Relaxed structures: HfTa2Pt2S10

In HfTa2Pt2S10, one S atom in 20 (next to 1 Hf and 2 Ta) was replaced by Cl or As. All runs used one cell of 30 atoms, in which the atoms and the lattice relaxed.

HfTa2Pt2S10 (P-1), relaxed in r2SCAN+D3(BJ):
{"group": "P-1", "cell": {"a": 3.48, "b": 6.761, "c": 13.266, "alpha": 93.02, "beta": 90.0, "gamma": 104.91}, "sites": [["Hf", "1b", 0, 0, 0.5], ["Pt", "2i", 0.1978, 0.3957, 0.0993], ["S", "2i", 0.0385, 0.0772, 0.1829], ["S", "2i", 0.1718, 0.3439, 0.418], ["S", "2i", 0.2444, 0.4888, 0.7879], ["S", "2i", 0.3532, 0.7064, 0.0141], ["S", "2i", 0.4268, 0.8536, 0.3759], ["Ta", "2i", 0.406, 0.8115, 0.6911]]}

HfTa2Pt2S10 (P-1), relaxed in rVV10:
{"group": "P-1", "cell": {"a": 3.534, "b": 6.774, "c": 13.415, "alpha": 85.98, "beta": 90.0, "gamma": 74.88}, "sites": [["Hf", "1b", 0, 0, 0.5], ["Pt", "2i", 0.1969, 0.6062, 0.0994], ["S", "2i", 0.0351, 0.9297, 0.1822], ["S", "2i", 0.1724, 0.6547, 0.4186], ["S", "2i", 0.2444, 0.5113, 0.7858], ["S", "2i", 0.3553, 0.2894, 0.0159], ["S", "2i", 0.4241, 0.1519, 0.3755], ["Ta", "2i", 0.4079, 0.1849, 0.6911]]}

HfTa2Pt2S10 (P-1), relaxed in HSE06+D3(BJ):
{"group": "P-1", "cell": {"a": 3.437, "b": 6.542, "c": 13.053, "alpha": 85.73, "beta": 89.98, "gamma": 74.81}, "sites": [["Hf", "1b", 0, 0, 0.5], ["Pt", "2i", 0.1972, 0.6057, 0.0993], ["S", "2i", 0.0345, 0.9318, 0.1807], ["S", "2i", 0.1763, 0.6469, 0.4197], ["S", "2i", 0.2423, 0.5158, 0.7864], ["S", "2i", 0.3561, 0.2872, 0.0162], ["S", "2i", 0.4211, 0.1585, 0.3734], ["Ta", "2i", 0.407, 0.1854, 0.6903]]}

Cl substituting for S (next to 1 Hf and 2 Ta) in HfTa2Pt2S10 (P-1), 1 in 20, relaxed in r2SCAN+D3(BJ):
30
Lattice="-6.5162 1.7513 -0.1101 -0.0011 7.0009 0.0015 0.8056 -3.5034 -13.2022" pbc="T T T"
S -1.093 -1.764 -13.063
S -1.165 1.758 -13.015
Pt -3.182 -1.757 -11.923
Pt -3.26 1.752 -11.907
S -5.604 1.761 -11.148
S -5.34 5.256 -10.875
S -2.523 -0.01 -10.439
S -2.501 3.503 -10.434
Ta -4.761 0.322 -9.44
Ta -4.74 3.199 -9.449
S -0.377 -1.773 -8.221
S -0.366 1.771 -8.219
Cl -3.873 5.26 -7.874
S -3.777 1.76 -7.733
Hf -6.074 1.75 -6.715
Hf 0.397 3.499 -6.544
S -1.887 -0.01 -5.513
S -1.849 3.492 -5.501
S -5.246 3.523 -5.056
S -5.262 6.981 -5.051
Ta -0.978 1.691 -4.024
Ta -0.998 5.284 -3.987
S -3.167 1.765 -2.827
S -3.199 5.235 -2.841
S -0.282 -0.007 -2.372
S -0.353 3.493 -2.377
Pt -2.5 6.994 -1.35
Pt -2.519 3.504 -1.322
S -4.61 3.497 -0.211
S -4.587 7.003 -0.231

Cl substituting for S (next to 1 Hf and 2 Ta) in HfTa2Pt2S10 (P-1), 1 in 20, relaxed in rVV10:
30
Lattice="-6.5123 1.7799 -0.059 -0.0006 7.1171 0.0008 0.9114 -3.5602 -13.3546" pbc="T T T"
S -0.964 -1.793 -13.182
S -1.034 1.786 -13.134
Pt -3.094 -1.787 -12.026
Pt -3.176 1.781 -12.004
S -5.571 1.789 -11.227
S -5.293 5.34 -10.953
S -2.433 -0.014 -10.504
S -2.41 3.564 -10.498
Ta -4.702 0.323 -9.514
Ta -4.68 3.253 -9.523
S -0.335 -1.805 -8.313
S -0.322 1.806 -8.311
Cl -3.793 5.346 -7.916
S -3.693 1.787 -7.789
Hf -6.01 1.779 -6.751
Hf 0.447 3.559 -6.606
S -1.849 -0.006 -5.571
S -1.813 3.554 -5.55
S -5.17 3.579 -5.069
S -5.186 7.099 -5.063
Ta -0.929 1.716 -4.059
Ta -0.946 5.388 -4.017
S -3.15 1.794 -2.864
S -3.181 5.319 -2.88
S -0.214 -0.002 -2.387
S -0.295 3.555 -2.398
Pt -2.479 7.109 -1.352
Pt -2.501 3.561 -1.323
S -4.636 3.556 -0.195
S -4.611 7.115 -0.215

As substituting for S (next to 1 Hf and 2 Ta) in HfTa2Pt2S10 (P-1), 1 in 20, relaxed in r2SCAN+D3(BJ):
30
Lattice="-6.5365 1.7475 -0.0831 0.0007 6.9922 -0.0005 0.8659 -3.4951 -13.252" pbc="T T T"
S -1.087 -1.746 -13.098
S -1.072 1.749 -13.111
Pt -3.186 -1.746 -11.986
Pt -3.171 1.749 -12.003
S -5.324 1.748 -10.924
S -5.366 5.242 -10.93
S -2.512 0.018 -10.508
S -2.514 3.481 -10.509
Ta -4.684 -0.051 -9.257
Ta -4.684 3.542 -9.249
S -0.402 -1.735 -8.262
S -0.404 1.737 -8.268
S -3.815 1.747 -7.796
As -3.631 5.245 -7.729
Hf -6.091 1.751 -6.703
Hf 0.427 3.494 -6.62
S -1.87 -0.012 -5.545
S -1.878 3.509 -5.548
S -5.269 3.493 -5.037
S -5.264 6.994 -5.039
Ta -0.987 1.75 -4.091
Ta -0.968 5.243 -4.07
S -3.176 1.747 -2.854
S -3.17 5.245 -2.849
S -0.348 0.008 -2.422
S -0.343 3.489 -2.421
Pt -2.513 3.493 -1.355
Pt -2.515 6.995 -1.353
S -4.614 3.489 -0.249
S -4.616 7 -0.248

As substituting for S (next to 1 Hf and 2 Ta) in HfTa2Pt2S10 (P-1), 1 in 20, relaxed in rVV10:
30
Lattice="-6.5581 1.7738 -0.0342 0.0009 7.0984 -0.0009 0.9698 -3.5474 -13.3967" pbc="T T T"
S -0.969 -1.772 -13.202
S -0.955 1.777 -13.216
Pt -3.119 -1.772 -12.086
Pt -3.104 1.777 -12.101
S -5.304 1.775 -11.009
S -5.347 5.321 -11.016
S -2.446 0.019 -10.571
S -2.45 3.536 -10.571
Ta -4.656 -0.057 -9.325
Ta -4.658 3.598 -9.312
S -0.377 1.762 -8.352
S -0.372 -1.759 -8.346
S -3.766 1.773 -7.848
As -3.564 5.325 -7.774
Hf -6.055 1.778 -6.727
Hf 0.476 3.546 -6.695
S -1.837 -0.01 -5.592
S -1.845 3.561 -5.596
S -5.209 7.099 -5.052
S -5.216 3.548 -5.049
Ta -0.934 1.777 -4.121
Ta -0.913 5.324 -4.103
S -3.162 1.774 -2.888
S -3.154 5.325 -2.882
S -0.288 0.008 -2.434
S -0.283 3.543 -2.434
Pt -2.5 3.547 -1.35
Pt -2.502 7.102 -1.349
S -4.651 3.543 -0.239
S -4.653 7.106 -0.239

As substituting for S (next to 1 Hf and 2 Ta) in HfTa2Pt2S10 (P-1), 1 in 20, relaxed in HSE06+D3(BJ):
30
Lattice="-6.3146 1.7254 -0.0022 0.0015 6.907 -0.0024 0.998 -3.4488 -13.0094" pbc="T T T"
S -0.852 -1.722 -12.807
S -0.832 1.729 -12.824
Pt -2.94 -1.722 -11.718
Pt -2.922 1.73 -11.739
S -5.061 1.726 -10.683
S -5.109 5.177 -10.691
S -2.273 0.022 -10.253
S -2.274 3.44 -10.256
Ta -4.438 -0.053 -9.012
Ta -4.435 3.496 -8.999
S -0.369 -1.707 -8.124
S -0.37 1.714 -8.143
S -3.537 1.724 -7.582
As -3.349 5.18 -7.529
Hf -5.803 1.74 -6.497
Hf 0.489 3.445 -6.497
S -1.796 -0.019 -5.439
S -1.803 3.484 -5.442
S -4.949 3.454 -4.834
S -4.951 6.905 -4.845
Ta -0.887 1.736 -4.03
Ta -0.863 5.188 -3.978
S -3.062 1.724 -2.786
S -3.06 5.179 -2.78
S -0.25 0.02 -2.342
S -0.243 3.444 -2.343
Pt -2.402 3.449 -1.301
Pt -2.403 6.909 -1.3
S -4.491 3.445 -0.218
S -4.493 6.913 -0.218
